Relaxed structures: HgZn3Se2Te2

In HgZn3Se2Te2, one Se atom in 8 (next to 4 Zn) was replaced by P, Sb or Bi. All runs used one cell of 32 atoms, in which the atoms and the lattice relaxed.

HgZn3Se2Te2 (P3m1), relaxed in r2SCAN:
{"group": "P3m1", "cell": {"a": 4.231, "c": 14.047}, "sites": [["Hg", "1c", "2/3", "1/3", 0.0207], ["Se", "1a", 0, 0, 0.4341], ["Se", "1c", "2/3", "1/3", 0.2083], ["Te", "1a", 0, 0, 0.9279], ["Te", "1c", "2/3", "1/3", 0.6741], ["Zn", "1a", 0, 0, 0.2587], ["Zn", "1a", 0, 0, 0.7408], ["Zn", "1c", "2/3", "1/3", 0.4855]]}

HgZn3Se2Te2 (P3m1), relaxed in PBEsol:
{"group": "P3m1", "cell": {"a": 4.2, "c": 13.952}, "sites": [["Hg", "1c", "2/3", "1/3", 0.0211], ["Se", "1a", 0, 0, 0.4342], ["Se", "1c", "2/3", "1/3", 0.2082], ["Te", "1a", 0, 0, 0.9281], ["Te", "1c", "2/3", "1/3", 0.6741], ["Zn", "1a", 0, 0, 0.2584], ["Zn", "1a", 0, 0, 0.7408], ["Zn", "1c", "2/3", "1/3", 0.4851]]}

HgZn3Se2Te2 (P3m1), relaxed in r2SCAN+rVV10:
{"group": "P3m1", "cell": {"a": 4.205, "c": 13.986}, "sites": [["Hg", "1b", "1/3", "2/3", 0.9788], ["Se", "1b", "1/3", "2/3", 0.7915], ["Se", "1c", "2/3", "1/3", 0.566], ["Te", "1b", "1/3", "2/3", 0.3261], ["Te", "1c", "2/3", "1/3", 0.0723], ["Zn", "1b", "1/3", "2/3", 0.5146], ["Zn", "1c", "2/3", "1/3", 0.2591], ["Zn", "1c", "2/3", "1/3", 0.7415]]}

P substituting for Se (next to 4 Zn) in HgZn3Se2Te2 (P3m1), 1 in 8, relaxed in r2SCAN:
{"group": "P3m1", "cell": {"a": 8.378, "c": 14.153}, "sites": [["Hg", "1b", "1/3", "2/3", 0.0269], ["Hg", "3d", 0.3352, 0.1676, 0.0255], ["P", "1a", 0, 0, 0.4335], ["Se", "1b", "1/3", "2/3", 0.2099], ["Se", "3d", 0.3334, 0.1667, 0.2083], ["Se", "3d", 0.5012, 0.0024, 0.4353], ["Te", "1a", 0, 0, 0.9272], ["Te", "1b", "1/3", "2/3", 0.6711], ["Te", "3d", 0.0013, 0.5006, 0.9259], ["Te", "3d", 0.333, 0.1665, 0.672], ["Zn", "1a", 0, 0, 0.2712], ["Zn", "1a", 0, 0, 0.7396], ["Zn", "1b", "1/3", "2/3", 0.4795], ["Zn", "3d", 0.3099, 0.1549, 0.4793], ["Zn", "3d", 0.5002, 0.0004, 0.738], ["Zn", "3d", 0.5013, 0.0027, 0.2629]]}

P substituting for Se (next to 4 Zn) in HgZn3Se2Te2 (P3m1), 1 in 8, relaxed in PBEsol:
{"group": "P3m1", "cell": {"a": 8.316, "c": 14.032}, "sites": [["Hg", "1b", "1/3", "2/3", 0.0271], ["Hg", "3d", 0.3353, 0.1677, 0.025], ["P", "1a", 0, 0, 0.4337], ["Se", "1b", "1/3", "2/3", 0.2104], ["Se", "3d", 0.3329, 0.1665, 0.2082], ["Se", "3d", 0.5015, 0.0029, 0.4358], ["Te", "1a", 0, 0, 0.9272], ["Te", "1b", "1/3", "2/3", 0.6709], ["Te", "3d", 0.0017, 0.5008, 0.926], ["Te", "3d", 0.3331, 0.1666, 0.6717], ["Zn", "1a", 0, 0, 0.2705], ["Zn", "1a", 0, 0, 0.7397], ["Zn", "1b", "1/3", "2/3", 0.4795], ["Zn", "3d", 0.3109, 0.1555, 0.4793], ["Zn", "3d", 0.5002, 0.0004, 0.7384], ["Zn", "3d", 0.5014, 0.0029, 0.2625]]}

P substituting for Se (next to 4 Zn) in HgZn3Se2Te2 (P3m1), 1 in 8, relaxed in r2SCAN+rVV10:
{"group": "P3m1", "cell": {"a": 8.324, "c": 14.093}, "sites": [["Hg", "1b", "1/3", "2/3", 0.0275], ["Hg", "3d", 0.3353, 0.1676, 0.0257], ["P", "1a", 0, 0, 0.4335], ["Se", "1b", "1/3", "2/3", 0.2104], ["Se", "3d", 0.3331, 0.1665, 0.2083], ["Se", "3d", 0.5014, 0.0029, 0.4354], ["Te", "1a", 0, 0, 0.9268], ["Te", "1b", "1/3", "2/3", 0.6706], ["Te", "3d", 0.0015, 0.5008, 0.9256], ["Te", "3d", 0.3331, 0.1666, 0.6716], ["Zn", "1a", 0, 0, 0.271], ["Zn", "1a", 0, 0, 0.7397], ["Zn", "1b", "1/3", "2/3", 0.4795], ["Zn", "3d", 0.3106, 0.1553, 0.4794], ["Zn", "3d", 0.5002, 0.0004, 0.7382], ["Zn", "3d", 0.5014, 0.0028, 0.2629]]}

Sb substituting for Se (next to 4 Zn) in HgZn3Se2Te2 (P3m1), 1 in 8, relaxed in r2SCAN:
{"group": "P3m1", "cell": {"a": 8.456, "c": 14.209}, "sites": [["Hg", "1b", "1/3", "2/3", 0.0305], ["Hg", "3d", 0.3381, 0.169, 0.0206], ["Sb", "1a", 0, 0, 0.4345], ["Se", "1b", "1/3", "2/3", 0.2128], ["Se", "3d", 0.337, 0.1685, 0.2038], ["Se", "3d", 0.501, 0.0019, 0.4343], ["Te", "1a", 0, 0, 0.927], ["Te", "1b", "1/3", "2/3", 0.6715], ["Te", "3d", 0.0065, 0.5032, 0.927], ["Te", "3d", 0.3365, 0.1682, 0.6762], ["Zn", "1a", 0, 0, 0.2563], ["Zn", "1a", 0, 0, 0.739], ["Zn", "1b", "1/3", "2/3", 0.4816], ["Zn", "3d", 0.0018, 0.5009, 0.7405], ["Zn", "3d", 0.3363, 0.1682, 0.4855], ["Zn", "3d", 0.5027, 0.0054, 0.261]]}

Sb substituting for Se (next to 4 Zn) in HgZn3Se2Te2 (P3m1), 1 in 8, relaxed in PBEsol:
{"group": "P3m1", "cell": {"a": 8.396, "c": 14.085}, "sites": [["Hg", "1b", "1/3", "2/3", 0.0311], ["Hg", "3d", 0.3385, 0.1692, 0.0201], ["Sb", "1a", 0, 0, 0.4348], ["Se", "1b", "1/3", "2/3", 0.2136], ["Se", "3d", 0.3365, 0.1682, 0.2037], ["Se", "3d", 0.501, 0.002, 0.4347], ["Te", "1a", 0, 0, 0.9271], ["Te", "1b", "1/3", "2/3", 0.6714], ["Te", "3d", 0.0075, 0.5037, 0.9272], ["Te", "3d", 0.3365, 0.1683, 0.6761], ["Zn", "1a", 0, 0, 0.2556], ["Zn", "1a", 0, 0, 0.7393], ["Zn", "1b", "1/3", "2/3", 0.4814], ["Zn", "3d", 0.002, 0.501, 0.7408], ["Zn", "3d", 0.3372, 0.1686, 0.4855], ["Zn", "3d", 0.5028, 0.0057, 0.2605]]}

Sb substituting for Se (next to 4 Zn) in HgZn3Se2Te2 (P3m1), 1 in 8, relaxed in r2SCAN+rVV10:
{"group": "P3m1", "cell": {"a": 8.401, "c": 14.147}, "sites": [["Hg", "1b", "1/3", "2/3", 0.0316], ["Hg", "3d", 0.3386, 0.1693, 0.0208], ["Sb", "1a", 0, 0, 0.4343], ["Se", "1b", "1/3", "2/3", 0.2136], ["Se", "3d", 0.3367, 0.1684, 0.2038], ["Se", "3d", 0.5011, 0.0021, 0.4344], ["Te", "1a", 0, 0, 0.9268], ["Te", "1b", "1/3", "2/3", 0.6709], ["Te", "3d", 0.0072, 0.5036, 0.9266], ["Te", "3d", 0.3365, 0.1682, 0.676], ["Zn", "1a", 0, 0, 0.2559], ["Zn", "1a", 0, 0, 0.7393], ["Zn", "1b", "1/3", "2/3", 0.4812], ["Zn", "3d", 0.0021, 0.5011, 0.7406], ["Zn", "3d", 0.3367, 0.1683, 0.4856], ["Zn", "3d", 0.5028, 0.0056, 0.261]]}

Bi substituting for Se (next to 4 Zn) in HgZn3Se2Te2 (P3m1), 1 in 8, spin-polarized, relaxed in r2SCAN:
{"group": "P3m1", "cell": {"a": 8.481, "c": 14.216}, "sites": [["Bi", "1a", 0, 0, 0.4344], ["Hg", "1b", "1/3", "2/3", 0.0308], ["Hg", "3d", 0.3387, 0.1693, 0.0186], ["Se", "1b", "1/3", "2/3", 0.2134], ["Se", "3d", 0.3379, 0.1689, 0.2025], ["Se", "3d", 0.5007, 0.0014, 0.4337], ["Te", "1a", 0, 0, 0.9272], ["Te", "1b", "1/3", "2/3", 0.672], ["Te", "3d", 0.0077, 0.5039, 0.9276], ["Te", "3d", 0.3371, 0.1686, 0.6776], ["Zn", "1a", 0, 0, 0.2516], ["Zn", "1a", 0, 0, 0.7394], ["Zn", "1b", "1/3", "2/3", 0.4831], ["Zn", "3d", 0.0025, 0.5012, 0.7415], ["Zn", "3d", 0.3456, 0.1728, 0.4885], ["Zn", "3d", 0.5031, 0.0062, 0.2594]]}

Bi substituting for Se (next to 4 Zn) in HgZn3Se2Te2 (P3m1), 1 in 8, spin-polarized, relaxed in PBEsol:
{"group": "P3m1", "cell": {"a": 8.42, "c": 14.095}, "sites": [["Bi", "1a", 0, 0, 0.4349], ["Hg", "1b", "1/3", "2/3", 0.0316], ["Hg", "3d", 0.339, 0.1695, 0.0182], ["Se", "1b", "1/3", "2/3", 0.2142], ["Se", "3d", 0.3374, 0.1687, 0.2024], ["Se", "3d", 0.5007, 0.0014, 0.4339], ["Te", "1a", 0, 0, 0.9272], ["Te", "1b", "1/3", "2/3", 0.6719], ["Te", "3d", 0.0087, 0.5044, 0.9278], ["Te", "3d", 0.3373, 0.1686, 0.6775], ["Zn", "1a", 0, 0, 0.2509], ["Zn", "1a", 0, 0, 0.7395], ["Zn", "1b", "1/3", "2/3", 0.4828], ["Zn", "3d", 0.0027, 0.5014, 0.7418], ["Zn", "3d", 0.3464, 0.1732, 0.4884], ["Zn", "3d", 0.5032, 0.0064, 0.259]]}

Bi substituting for Se (next to 4 Zn) in HgZn3Se2Te2 (P3m1), 1 in 8, spin-polarized, relaxed in r2SCAN+rVV10:
{"group": "P3m1", "cell": {"a": 8.425, "c": 14.155}, "sites": [["Bi", "1a", 0, 0, 0.4342], ["Hg", "1b", "1/3", "2/3", 0.032], ["Hg", "3d", 0.3392, 0.1696, 0.0188], ["Se", "1b", "1/3", "2/3", 0.2142], ["Se", "3d", 0.3376, 0.1688, 0.2026], ["Se", "3d", 0.5008, 0.0015, 0.4338], ["Te", "1a", 0, 0, 0.927], ["Te", "1b", "1/3", "2/3", 0.6713], ["Te", "3d", 0.0085, 0.5043, 0.9272], ["Te", "3d", 0.3371, 0.1686, 0.6773], ["Zn", "1a", 0, 0, 0.251], ["Zn", "1a", 0, 0, 0.7396], ["Zn", "1b", "1/3", "2/3", 0.4827], ["Zn", "3d", 0.0028, 0.5014, 0.7416], ["Zn", "3d", 0.3457, 0.1729, 0.4886], ["Zn", "3d", 0.5032, 0.0063, 0.2595]]}
